Relaxed structures from a DFT study of Na on Si's site in SiO2 (P3221)

They can include metastable forms and reference structures, such as a clean host or a free molecule. Learned potentials proposed many of the starting structures, and made any amorphous part.

A periodic cell (NaO48Si23, charge -3), relaxed in r2SCAN:
72
Lattice="-4.9196 -8.521 0 -9.8392 0 0 0 0 -10.8317" pbc="T T T"
Si -8.445 -6.26 -10.797
Si -13.37 -6.22 -10.806
Si -6.187 -1.989 -10.705
O -11.858 -6.027 -10.303
O -9.534 -1.919 -10.239
O -7.015 -5.935 -10.127
O -4.696 -1.72 -10.139
O -2.24 -2.573 -9.812
O -9.424 -6.835 -9.686
O -4.553 -6.481 -9.597
O -7.18 -2.585 -9.594
Si -10.975 -6.842 -9.145
Si -3.618 -2.211 -9.052
O -11.5 -8.281 -8.935
Si -5.986 -6.307 -8.898
Si -8.692 -2.495 -8.937
O -9.245 -4.04 -8.68
O -6.459 -7.727 -8.304
O -4.114 -3.523 -8.274
O -3.362 -1.038 -7.994
O -10.946 -5.81 -7.85
O -6.088 -5.105 -7.813
O -8.969 -1.728 -7.624
Si -10.057 -4.555 -7.373
Na -7.827 -0.004 -7.217
Si -2.41 -0.007 -7.22
Si -5.149 -3.973 -7.096
O -4.077 -6.824 -6.809
O -10.995 -3.428 -6.649
O -6.034 -2.721 -6.605
O -8.271 -7.5 -6.43
O -9.013 -5.006 -6.203
O -1.52 -0.806 -6.151
O -4.323 -4.486 -5.798
Si -10.885 -2.228 -5.562
Si -3.78 -6.029 -5.516
O -6.562 -0.248 -5.509
Si -8.53 -6.307 -5.397
Si -6.044 -1.691 -5.307
O -12.1 -5.939 -4.877
O -9.454 -2.057 -4.857
O -4.488 -1.718 -4.782
O -7.158 -5.941 -4.628
O -9.616 -6.778 -4.311
O -2.075 -2.602 -4.333
O -4.61 -6.575 -4.195
O -6.923 -2.504 -4.144
Si -11.11 -6.51 -3.751
Si -3.506 -2.276 -3.665
Si -6.054 -6.422 -3.552
Si -8.435 -2.302 -3.643
O -6.476 -7.857 -2.947
O -11.615 -7.76 -2.872
O -8.886 -3.661 -2.894
O -4.129 -3.565 -2.92
O -10.917 -5.326 -2.633
O -8.563 -1.073 -2.581
O -3.371 -1.141 -2.504
O -6.006 -5.34 -2.355
Si -9.953 -4.304 -1.871
Si -12.556 -8.512 -1.812
Si -2.485 0.001 -1.813
Si -5.031 -4.203 -1.748
O -10.917 -3.162 -1.254
O -13.497 -7.438 -1.05
O -8.308 -7.38 -1.14
O -5.984 -3.159 -1.005
O -9.073 -4.968 -0.698
O -3.983 -4.853 -0.708
O -6.699 -0.734 -0.743
O -1.573 -0.654 -0.661
Si -10.975 -2.084 -0.054

A periodic cell (NaO48Si23, charge -1), relaxed in r2SCAN:
72
Lattice="-4.9196 -8.521 0 -9.8392 0 0 0 0 -10.8317" pbc="T T T"
Si -6.109 -2.097 -10.804
Si -10.737 -2.011 -10.6
O -6.851 -6.341 -10.297
O -11.708 -5.817 -10.339
O -4.654 -1.805 -10.152
O -7.154 -2.63 -9.706
O -2.126 -2.518 -9.694
O -9.333 -6.733 -9.628
O -4.364 -6.322 -9.588
O -9.517 -1.514 -9.587
Si -10.907 -6.683 -9.149
O -11.58 -8.067 -8.969
Si -5.888 -6.277 -9.035
Si -3.542 -2.129 -9.031
Si -8.371 -2.388 -8.683
O -9.15 -3.77 -8.368
Na -13.616 -8.209 -8.265
O -6.137 -7.603 -8.111
O -6.075 -4.983 -8.102
O -3.97 -3.388 -8.127
O -3.289 -0.802 -8.143
O -10.881 -5.672 -7.833
O -7.865 -1.657 -7.342
Si -7.235 -8.434 -7.226
Si -10.025 -4.473 -7.2
Si -5.062 -4.099 -7.168
O -10.976 -3.398 -6.453
O -8.195 -7.477 -6.371
O -5.936 -2.981 -6.446
O -4.242 -5.215 -6.277
O -1.388 -0.813 -6.26
O -12.969 -7.687 -6.249
O -8.975 -4.992 -6.087
Si -6.81 -1.649 -5.861
O -11.78 -8.416 -5.717
Si -13.36 -6.337 -5.352
Si -1.542 -2.212 -5.445
Si -8.446 -6.286 -5.314
O -3.09 -2.397 -5.047
O -7.987 -2.24 -4.903
O -7.033 -5.95 -4.612
O -12.023 -5.794 -4.631
O -5.523 -1.454 -4.614
O -4.583 -6.823 -4.229
O -9.527 -6.713 -4.193
O -10.47 -2.117 -4.11
Si -4.237 -2.119 -3.92
Si -8.912 -2.149 -3.627
Si -6.022 -6.602 -3.533
Si -10.956 -6.343 -3.533
O -4.55 -3.569 -3.225
O -6.606 -8.003 -3.005
O -11.517 -7.644 -2.787
O -8.715 -3.51 -2.782
O -3.529 -1.278 -2.692
O -8.587 -0.883 -2.668
O -10.769 -5.134 -2.468
O -5.879 -5.609 -2.281
Si -5.032 -4.301 -1.867
Si -2.542 -0.283 -1.888
Si -12.481 -8.487 -1.816
Si -9.628 -4.283 -1.703
O -8.401 -7.809 -1.034
O -5.956 -3.33 -1.002
O -13.348 -7.436 -0.942
O -8.661 -5.241 -0.89
O -3.809 -4.808 -0.924
O -6.646 -0.863 -0.849
O -1.478 -0.906 -0.814
O -10.248 -3.225 -0.678
Si -8.349 -6.546 -0.033
Si -13.197 -6.093 -0.041

A periodic cell (NaO48Si23, charge +1), relaxed in r2SCAN:
72
Lattice="-4.9196 -8.521 0 -9.8392 0 0 0 0 -10.8317" pbc="T T T"
Si -10.561 -2.103 -10.465
O -7.361 -5.934 -10.259
O -4.472 -1.859 -10.257
O -12.114 -5.956 -10.145
O -4.805 -6.5 -9.768
O -6.925 -2.554 -9.756
O -9.735 -6.94 -9.72
O -1.976 -2.4 -9.499
O -9.315 -1.54 -9.454
Si -6.278 -6.241 -9.142
Si -11.087 -6.423 -9.006
Si -3.502 -2.205 -9.011
Si -8.056 -2.394 -8.652
O -6.644 -7.595 -8.316
O -8.813 -3.769 -8.311
O -3.986 -3.547 -8.254
O -11.924 -7.666 -8.208
O -6.165 -5.023 -8.116
Na -14.239 -8.244 -7.953
O -10.827 -5.325 -7.879
O -3.526 -0.989 -7.941
Si -4.944 -4.389 -7.276
O -7.317 -1.849 -7.255
Si -7.531 -8.41 -7.213
Si -9.838 -4.269 -7.172
O -11.585 -7.751 -6.791
O -4.08 -5.588 -6.61
O -10.691 -3.053 -6.56
O -8.536 -7.483 -6.373
O -1.433 -0.543 -6.283
O -12.859 -7.906 -6.079
O -5.657 -3.544 -6.131
O -8.969 -4.925 -6.001
Si -6.517 -2.226 -5.795
Si -1.373 -1.976 -5.485
Si -13.321 -6.432 -5.382
Si -8.543 -6.287 -5.275
O -2.879 -2.32 -5.045
O -7.743 -2.459 -4.793
O -5.37 -1.45 -4.83
O -7.045 -6.184 -4.711
O -12.03 -5.76 -4.73
O -4.576 -6.856 -4.289
O -10.221 -1.873 -4.22
O -9.585 -6.537 -4.079
Si -4.076 -2.081 -3.979
Si -6.017 -6.633 -3.558
Si -8.756 -2.174 -3.583
Si -11.036 -6.129 -3.493
O -4.419 -3.532 -3.324
O -6.48 -7.973 -2.811
O -11.526 -7.431 -2.702
O -3.453 -1.215 -2.728
O -8.278 -0.933 -2.685
O -11.05 -4.79 -2.567
O -8.804 -3.482 -2.641
O -5.943 -5.465 -2.457
Si -5.043 -4.215 -1.996
Si -12.397 -8.405 -1.775
Si -2.386 -0.394 -1.795
Si -9.775 -4.324 -1.671
O -5.932 -3.099 -1.258
O -9.142 -5.729 -1.229
O -13.475 -7.486 -0.993
O -3.975 -4.822 -0.919
O -1.268 -1.191 -0.88
O -8.179 -8.084 -0.716
O -6.51 -0.617 -0.693
O -10.077 -3.481 -0.326
Si -8.634 -6.694 -0.067
Si -3.686 -6.166 -0.073
Si -5.946 -2.006 -0.079

A periodic cell (NaO48Si23, charge +3), relaxed in r2SCAN:
72
Lattice="-4.9196 -8.521 0 -9.8392 0 0 0 0 -10.8317" pbc="T T T"
Si -8.503 -6.308 -10.724
O -9.635 -2.163 -10.419
O -12.007 -5.958 -10.198
O -7.129 -2.874 -10.155
O -7.128 -5.903 -10.016
Si -8.637 -3.327 -9.962
O -4.792 -1.619 -10.047
O -4.629 -6.646 -9.799
O -9.597 -6.858 -9.693
O -2.306 -2.425 -9.625
Si -11.061 -6.574 -9.065
Si -5.998 -6.49 -8.995
Si -3.738 -2.146 -8.943
O -11.484 -8.105 -8.528
O -6.51 -7.936 -8.499
O -9.007 -3.938 -8.548
O -4.262 -3.517 -8.294
O -10.921 -5.586 -7.79
O -3.587 -1.005 -7.778
O -12.806 -8.171 -7.708
O -5.825 -5.53 -7.708
Si -7.38 -8.464 -7.261
Si -9.985 -4.337 -7.309
O -7.921 -0.828 -7.177
Si -5.101 -4.219 -7.123
O -10.877 -3.102 -6.791
Na -10.225 -8.245 -6.576
O -8.242 -7.262 -6.577
O -6.229 -3.205 -6.541
O -9.04 -4.798 -6.085
O -1.506 -0.588 -6.147
O -4.068 -4.567 -5.911
O -7.111 -0.748 -5.859
Si -11.005 -2.05 -5.568
Si -8.508 -6.152 -5.417
Si -6.397 -2.171 -5.334
O -4.929 -1.697 -4.781
O -9.664 -1.97 -4.707
O -7.176 -5.866 -4.591
O -2.389 -2.504 -4.592
O -9.702 -6.797 -4.5
Si -3.693 -5.147 -4.488
O -12.002 -5.541 -4.297
O -7.225 -2.739 -4.093
O -4.645 -6.348 -4.03
Si -3.733 -2.167 -3.804
Si -10.966 -6.539 -3.517
Si -6.166 -6.383 -3.457
Si -8.679 -2.338 -3.503
O -4.138 -3.821 -3.319
O -11.607 -7.951 -3.106
O -6.57 -7.849 -2.956
O -9.181 -3.665 -2.736
O -3.547 -1.126 -2.597
O -8.585 -1.123 -2.456
O -6.158 -5.272 -2.262
O -10.583 -5.778 -2.129
Si -12.537 -8.493 -1.88
Si -5.045 -4.189 -1.86
Si -2.614 -0.003 -1.853
Si -10.097 -4.344 -1.637
O -5.641 -2.777 -1.453
O -13.383 -7.255 -1.286
O -8.367 -7.306 -1.143
O -11.271 -3.387 -1.114
O -4.033 -4.759 -0.766
O -1.729 -0.746 -0.74
O -6.714 -0.557 -0.668
O -9.051 -4.677 -0.285
Si -3.597 -6.173 -0.095
Si -6.07 -1.923 -0.133
Si -1.357 -2.142 -0.049

A periodic cell (NaO48Si23, charge -2, atomic moments summing to 0.8 μB), relaxed in r2SCAN:
72
Lattice="-4.9196 -8.521 0 -9.8392 0 0 0 0 -10.8317" pbc="T T T"
Si -13.385 -6.226 -10.811
Si -8.428 -6.233 -10.823
Si -6.171 -1.997 -10.742
O -11.869 -6.061 -10.294
O -9.514 -1.961 -10.306
O -6.987 -5.929 -10.163
O -4.685 -1.726 -10.169
O -2.218 -2.562 -9.812
O -9.397 -6.774 -9.679
O -4.535 -6.539 -9.583
O -7.152 -2.566 -9.601
Si -10.931 -6.765 -9.132
Si -3.611 -2.212 -9.073
Si -8.677 -2.495 -9.001
Si -5.992 -6.337 -8.929
O -11.414 -8.231 -8.849
O -9.188 -4.016 -8.623
O -6.482 -7.746 -8.326
O -4.109 -3.536 -8.312
O -3.396 -1.043 -7.999
O -10.945 -5.747 -7.844
O -6.054 -5.154 -7.822
O -8.995 -1.653 -7.722
Si -10.039 -4.514 -7.332
Na -7.828 -0.004 -7.237
Si -2.446 -0.003 -7.233
Si -5.116 -4.017 -7.131
O -4.082 -6.894 -6.716
O -10.977 -3.378 -6.64
O -6.024 -2.79 -6.612
O -8.306 -7.48 -6.461
O -9.023 -4.987 -6.156
O -1.562 -0.785 -6.146
O -4.255 -4.516 -5.847
O -6.485 -0.293 -5.631
Si -3.75 -6.034 -5.452
Si -10.912 -2.192 -5.537
Si -8.521 -6.308 -5.391
Si -6.01 -1.76 -5.334
O -12.061 -5.962 -4.86
O -9.459 -1.991 -4.877
O -4.479 -1.749 -4.781
O -7.126 -5.953 -4.656
O -9.591 -6.791 -4.288
O -2.069 -2.597 -4.303
O -6.952 -2.449 -4.168
O -4.585 -6.55 -4.138
Si -11.078 -6.522 -3.716
Si -8.467 -2.288 -3.649
Si -3.507 -2.291 -3.638
Si -6.059 -6.433 -3.543
O -6.499 -7.873 -2.967
O -11.613 -7.818 -2.92
O -8.926 -3.666 -2.944
O -4.131 -3.597 -2.927
O -10.915 -5.371 -2.576
O -8.573 -1.089 -2.555
O -3.4 -1.152 -2.483
O -6.029 -5.355 -2.342
Si -9.958 -4.296 -1.875
Si -12.556 -8.517 -1.816
Si -7.424 -8.519 -1.817
Si -5.044 -4.219 -1.751
O -10.943 -3.159 -1.284
O -8.324 -7.368 -1.151
O -13.487 -7.415 -1.083
O -6.002 -3.142 -1.056
O -9.051 -4.924 -0.698
O -4.017 -4.846 -0.674
O -6.709 -0.702 -0.706
O -1.578 -0.641 -0.665
Si -10.982 -2.081 -0.084

A periodic cell (NaO48Si23, atomic moments summing to 0.9 μB), relaxed in r2SCAN:
72
Lattice="-4.9196 -8.521 0 -9.8392 0 0 0 0 -10.8317" pbc="T T T"
Si -10.644 -2.141 -10.571
O -7.102 -6.077 -10.311
O -11.924 -5.902 -10.226
O -4.615 -1.801 -10.136
O -7.067 -2.66 -9.795
O -9.535 -6.79 -9.701
O -4.583 -6.392 -9.657
O -2.084 -2.478 -9.656
O -9.437 -1.589 -9.552
Si -6.098 -6.26 -9.092
Si -11.003 -6.56 -9.033
Si -3.533 -2.2 -9.008
Si -8.242 -2.468 -8.722
O -11.708 -7.904 -8.515
O -8.981 -3.864 -8.399
O -6.404 -7.645 -8.286
O -3.984 -3.538 -8.223
Na -13.866 -8.279 -8.105
O -6.161 -5.035 -8.059
O -3.398 -0.965 -7.972
O -10.878 -5.505 -7.799
O -7.683 -1.797 -7.359
Si -7.382 -8.416 -7.227
Si -9.928 -4.361 -7.187
Si -5.029 -4.238 -7.205
O -10.777 -3.136 -6.568
O -8.359 -7.409 -6.445
O -4.201 -5.416 -6.404
O -5.798 -3.142 -6.343
O -1.409 -0.6 -6.213
O -11.729 -8.388 -6.033
O -8.985 -4.908 -6.001
O -13.106 -7.985 -5.941
Si -6.661 -1.778 -5.894
Si -1.421 -2.057 -5.475
Si -13.377 -6.405 -5.318
Si -8.476 -6.26 -5.311
O -2.946 -2.393 -5.085
O -11.98 -5.869 -4.763
O -7.816 -2.209 -4.844
O -5.371 -1.381 -4.753
O -7.016 -6.045 -4.67
O -10.325 -1.974 -4.16
O -4.573 -6.748 -4.142
O -9.521 -6.648 -4.145
Si -4.117 -2.095 -3.994
Si -8.803 -2.123 -3.6
Si -6.044 -6.55 -3.486
Si -10.97 -6.256 -3.548
O -4.459 -3.553 -3.326
O -6.56 -7.919 -2.839
O -3.445 -1.252 -2.751
O -11.485 -7.538 -2.731
O -8.735 -3.478 -2.716
O -10.928 -4.923 -2.616
O -8.426 -0.892 -2.627
O -5.968 -5.44 -2.328
Si -5.041 -4.178 -1.951
Si -12.45 -8.393 -1.767
Si -2.429 -0.382 -1.834
Si -9.682 -4.345 -1.741
O -8.916 -5.659 -1.249
O -5.909 -3.035 -1.24
O -13.447 -7.36 -1.02
O -1.294 -1.171 -0.954
O -3.931 -4.729 -0.881
O -8.236 -8.102 -0.746
O -6.63 -0.622 -0.646
O -10.112 -3.488 -0.448
Si -8.487 -6.66 -0.078
Si -3.546 -6.069 -0.048
Si -6.048 -1.997 -0.021

A periodic cell (NaO48Si23, charge +2, atomic moments summing to 0.8 μB), relaxed in r2SCAN:
72
Lattice="-4.9196 -8.521 0 -9.8392 0 0 0 0 -10.8317" pbc="T T T"
Si -8.592 -6.164 -10.753
O -9.743 -2.027 -10.41
O -12.114 -5.766 -10.168
O -4.875 -1.731 -10.054
O -7.241 -5.783 -10.002
O -4.759 -6.631 -9.948
Si -8.806 -3.211 -9.882
O -7.286 -2.769 -9.919
O -9.726 -6.782 -9.813
O -2.369 -2.462 -9.694
Si -11.171 -6.511 -9.106
Si -6.098 -6.496 -9.093
Si -3.791 -2.249 -8.981
O -11.751 -7.966 -8.618
O -6.683 -7.935 -8.648
O -9.208 -3.852 -8.499
O -4.263 -3.625 -8.311
O -10.934 -5.647 -7.754
O -5.894 -5.613 -7.765
O -3.613 -1.111 -7.821
Si -2.485 -0.026 -7.348
Si -10.034 -4.407 -7.215
Si -4.941 -4.483 -7.136
Na -10.333 -8.422 -6.905
O -8.312 -7.444 -6.559
O -10.966 -3.266 -6.581
O -7.125 -1.339 -6.453
O -1.376 -0.662 -6.382
O -3.772 -5.196 -6.28
O -12.422 -7.623 -6.166
O -5.84 -3.537 -6.194
O -8.976 -4.934 -6.113
O -8.067 -0.383 -5.891
Si -1.193 -2.028 -5.539
Si -8.386 -6.267 -5.428
Si -13.12 -6.321 -5.268
Si -6.276 -2.276 -5.33
O -6.917 -6.026 -4.843
O -4.957 -1.46 -4.849
O -9.692 -1.959 -4.672
O -2.439 -2.182 -4.549
O -11.849 -5.791 -4.439
O -4.467 -6.859 -4.333
O -9.407 -6.761 -4.257
O -7.208 -2.615 -4.091
Si -3.811 -1.938 -3.77
Si -5.913 -6.506 -3.672
Si -10.796 -6.553 -3.457
Si -8.656 -2.242 -3.49
O -4.223 -3.369 -3.152
O -11.409 -7.963 -2.972
O -6.485 -7.833 -2.965
O -9.104 -3.568 -2.691
O -5.845 -5.328 -2.58
O -3.681 -0.818 -2.609
O -8.565 -0.991 -2.486
O -10.624 -5.622 -2.131
Si -5.043 -4.08 -1.959
Si -7.563 -8.337 -1.883
Si -12.475 -8.436 -1.831
Si -10.13 -4.187 -1.657
O -13.285 -7.144 -1.314
O -6.029 -2.981 -1.317
O -8.348 -7.056 -1.23
O -11.305 -3.188 -1.236
O -4.09 -4.643 -0.781
O -1.878 -0.6 -0.694
O -6.78 -0.581 -0.576
O -9.154 -4.53 -0.251
Si -3.653 -6.056 -0.14
Si -6.223 -1.999 -0.054
Si -1.448 -2.019 -0.095

A periodic cell (NaO48Si23, charge +2, atomic moments summing to 0.9 μB), relaxed in r2SCAN:
72
Lattice="-4.9196 -8.521 0 -9.8392 0 0 0 0 -10.8317" pbc="T T T"
Si -8.512 -6.292 -10.736
O -9.603 -2.136 -10.388
O -12.043 -5.884 -10.214
O -7.111 -2.904 -10.135
O -4.757 -1.675 -10.079
O -7.16 -5.903 -9.985
Si -8.631 -3.33 -9.952
O -9.639 -6.827 -9.757
O -4.681 -6.599 -9.798
O -2.279 -2.444 -9.63
Si -11.111 -6.588 -9.107
Si -6.025 -6.456 -8.952
Si -3.719 -2.178 -8.948
O -11.578 -8.067 -8.637
O -9.01 -3.954 -8.551
O -6.507 -7.906 -8.431
O -4.226 -3.546 -8.286
O -13.248 -8.193 -7.991
O -10.918 -5.599 -7.82
O -3.577 -1.02 -7.813
O -5.855 -5.481 -7.681
O -8.483 -0.803 -7.561
Si -9.986 -4.369 -7.31
Si -7.404 -8.493 -7.231
Si -5.094 -4.183 -7.083
O -10.864 -3.128 -6.776
Na -10.415 -8.164 -6.716
O -8.309 -7.322 -6.556
O -6.149 -3.151 -6.476
O -9.047 -4.85 -6.09
O -1.547 -0.637 -6.112
O -4.035 -4.606 -5.903
O -7.033 -0.694 -5.733
Si -10.957 -2.082 -5.539
Si -8.51 -6.193 -5.405
Si -6.35 -2.025 -5.303
O -7.129 -5.927 -4.65
O -9.594 -1.981 -4.728
O -4.806 -1.729 -4.74
Si -3.674 -5.166 -4.474
O -2.281 -2.559 -4.501
O -9.646 -6.775 -4.396
O -11.98 -5.564 -4.294
O -7.121 -2.77 -4.064
O -4.615 -6.371 -4.002
Si -3.652 -2.191 -3.769
Si -10.944 -6.526 -3.472
Si -6.149 -6.401 -3.476
Si -8.575 -2.334 -3.542
O -4.091 -3.852 -3.299
O -11.56 -7.921 -3.004
O -6.551 -7.863 -2.957
O -9.125 -3.651 -2.762
O -3.464 -1.186 -2.516
O -8.552 -1.127 -2.465
O -6.186 -5.283 -2.288
O -10.581 -5.716 -2.101
Si -5.062 -4.208 -1.892
Si -12.529 -8.503 -1.845
Si -2.574 -0.002 -1.826
Si -10.06 -4.279 -1.656
O -5.657 -2.8 -1.464
O -13.41 -7.296 -1.234
O -8.341 -7.286 -1.16
O -11.227 -3.304 -1.146
O -4.06 -4.771 -0.789
O -1.684 -0.681 -0.67
O -6.717 -0.588 -0.635
O -9.022 -4.645 -0.301
Si -3.625 -6.166 -0.087
Si -6.062 -1.956 -0.128
Si -1.32 -2.107 -0.032

A periodic cell (NaO48Si23, atomic moments summing to 0.9 μB), relaxed in r2SCAN:
72
Lattice="-4.9196 -8.521 0 -9.8392 0 0 0 0 -10.8317" pbc="T T T"
Si -6.054 -2.031 -10.821
Si -10.72 -2.065 -10.61
O -6.922 -6.374 -10.315
O -11.787 -5.936 -10.278
O -4.626 -1.785 -10.104
O -7.103 -2.65 -9.768
O -2.1 -2.553 -9.674
O -9.402 -6.744 -9.613
O -4.418 -6.385 -9.631
O -9.485 -1.566 -9.596
Si -5.939 -6.313 -9.074
Si -10.913 -6.576 -9.035
Si -3.511 -2.163 -8.998
Si -8.312 -2.442 -8.736
O -11.578 -7.955 -8.565
O -9.053 -3.832 -8.392
Na -13.728 -8.258 -8.172
O -6.166 -7.631 -8.143
O -6.092 -5.013 -8.146
O -3.979 -3.427 -8.119
O -3.269 -0.865 -8.066
O -10.9 -5.53 -7.784
O -7.769 -1.738 -7.383
Si -7.27 -8.391 -7.206
Si -9.973 -4.366 -7.173
Si -5.058 -4.189 -7.193
O -8.262 -7.359 -6.478
O -10.852 -3.18 -6.527
O -5.942 -3.145 -6.374
O -4.231 -5.335 -6.346
O -1.419 -0.637 -6.132
O -11.736 -8.359 -6.047
O -13.093 -7.898 -6.028
O -9.004 -4.9 -6
Si -6.75 -1.754 -5.915
Si -1.496 -2.102 -5.433
Si -13.39 -6.365 -5.311
Si -8.461 -6.246 -5.323
O -3.038 -2.409 -5.095
O -7.949 -2.106 -4.89
O -5.46 -1.416 -4.755
O -12.002 -5.848 -4.701
O -7.037 -5.968 -4.626
O -4.601 -6.791 -4.174
O -9.528 -6.731 -4.211
O -10.436 -2.059 -4.089
Si -4.199 -2.111 -3.993
Si -10.959 -6.369 -3.556
Si -8.882 -2.152 -3.607
Si -6.055 -6.564 -3.491
O -4.521 -3.566 -3.31
O -6.624 -7.943 -2.912
O -11.523 -7.698 -2.851
O -8.734 -3.571 -2.844
O -3.527 -1.261 -2.758
O -8.522 -0.976 -2.555
O -10.825 -5.153 -2.493
O -5.91 -5.515 -2.284
Si -5.016 -4.226 -1.916
Si -2.557 -0.315 -1.87
Si -12.463 -8.469 -1.791
Si -9.643 -4.331 -1.744
O -5.896 -3.138 -1.142
O -8.46 -7.94 -0.95
O -13.379 -7.371 -1.037
O -8.712 -5.36 -0.974
O -3.842 -4.749 -0.9
O -1.478 -0.986 -0.84
O -10.211 -3.296 -0.662
O -6.622 -0.688 -0.685
Si -13.267 -6.081 -0.069
Si -8.415 -6.614 -0.039

A periodic cell (NaO48Si23, charge -1), relaxed in r2SCAN:
72
Lattice="-4.9196 -8.521 0 -9.8392 0 0 0 0 -10.8317" pbc="T T T"
Si -3.751 -6.404 -10.742
Si -10.746 -1.874 -10.707
Si -9.022 -6.52 -10.615
O -5.328 -6.516 -10.341
O -4.572 -1.881 -10.184
O -10.372 -6.89 -9.831
O -7.121 -2.609 -9.807
O -2.034 -2.541 -9.757
O -9.485 -1.449 -9.736
O -7.834 -6.308 -9.522
O -12.762 -6.464 -9.379
Si -6.311 -6.423 -9.072
Si -3.464 -2.261 -9.072
Si -8.362 -2.295 -8.822
O -9.136 -3.676 -8.458
Si -11.488 -6.809 -8.376
O -3.888 -3.601 -8.3
O -6.235 -7.812 -8.208
O -5.89 -5.255 -8.057
O -3.301 -1.044 -8.016
O -10.909 -8.342 -7.932
O -10.808 -5.513 -7.689
O -7.882 -1.588 -7.474
Si -4.987 -4.173 -7.26
Si -7.332 -8.506 -7.216
Si -9.894 -4.322 -7.191
Na -9.297 -0.005 -7.052
O -12.777 -6.897 -6.961
O -5.932 -3.008 -6.755
O -8.242 -7.425 -6.469
O -5.995 -0.178 -6.497
O -10.825 -3.236 -6.426
O -1.402 -0.697 -6.15
O -8.809 -4.868 -6.119
Si -6.594 -1.706 -6.062
O -4.236 -4.821 -5.99
Si -13.269 -6.178 -5.623
Si -8.392 -6.233 -5.384
Si -1.441 -2.128 -5.359
O -7.885 -2.022 -5.063
O -2.961 -2.298 -4.918
O -4.555 -7.059 -4.73
O -6.955 -5.987 -4.696
O -12.044 -5.844 -4.626
O -5.486 -1.651 -4.606
O -9.503 -6.632 -4.282
O -10.287 -2.06 -4.095
Si -5.825 -6.655 -3.751
Si -4.135 -2.021 -3.824
Si -8.706 -2.137 -3.696
Si -10.912 -6.276 -3.567
O -6.532 -7.85 -2.921
O -4.136 -3.388 -2.934
O -8.537 -3.521 -2.83
O -11.374 -7.562 -2.719
O -8.359 -0.888 -2.739
O -3.6 -0.93 -2.719
O -5.364 -5.615 -2.623
O -10.713 -4.992 -2.607
Si -4.712 -4.384 -1.827
Si -9.613 -4.163 -1.763
Si -7.365 -0.016 -1.82
Si -2.619 -0.004 -1.82
O -10.275 -2.921 -0.991
O -6.42 -1.003 -0.97
O -13.218 -7.655 -0.853
O -8.511 -7.581 -0.93
O -5.808 -3.585 -0.948
O -3.613 -5.027 -0.79
O -1.63 -0.696 -0.717
O -9.016 -5.126 -0.635
Si -5.987 -2.251 -0.052
